Crystal record: W5Co3Pt2 (P4/mmm)

W5Co3Pt2 was modelled from Fe5Co3Pt2 (P4/mmm; itself made from CoFe by substitution) by replacing Fe by W.

Method
Structure relaxed by PBE in the program GPAW. Also run on that structure: r2SCAN (VASP). Relaxed separately: the machine-learned potential MACE-MPA-0.

Computing times, on virtual CPUs of a shared server
Method | k-points | One run
PBE (GPAW) | 11×11×2 | 2 min on 8 CPUs
r2SCAN (VASP) | 11×11×2 | not given
MACE-MPA-0 | n/a | under 1 s on 1 CPU
One run is the wall time to compute the 10-atom cell from scratch, at fixed geometry with those k-points, plus any analysis of its bands, orbitals and charges, which differs between methods.

The cell's proportions changed by 23% as it relaxed. The density of states is a broadened average over interpolated bands, and can be 20% or more from the value at the Fermi level itself. The properties listed below are for a state with no moment on Co.

Structure
The crystal is tetragonal, P4/mmm (No. 123), with a = 2.698 Å, c = 19.392 Å. Its sites are W 2g (0, 0, 0.0943), 2g (0, 0, 0.2823), 1b (0, 0, 1/2); Co 1c (1/2, 1/2, 0), 2h (1/2, 1/2, 0.1911); Pt 2h (1/2, 1/2, 0.3921).

Properties
Formation energy (eV/atom): PBE gives −0.051, MACE-MPA-0 gives −0.048
Volume per atom (Å³): PBE gives 14.12, MACE-MPA-0 gives 14.07
Bulk modulus (GPa): MACE-MPA-0 gives 312
Density of states at E_F (states/eV per atom): PBE gives 0.66, r2SCAN gives 0.60

It has no band gap in PBE, and the states at the Fermi level are mainly Co d and W d. The force field EAM has no result, as it relaxes the crystal to another structure.

Stability
At 0 K, MACE-MPA-0 finds no imaginary vibration at the zone centre.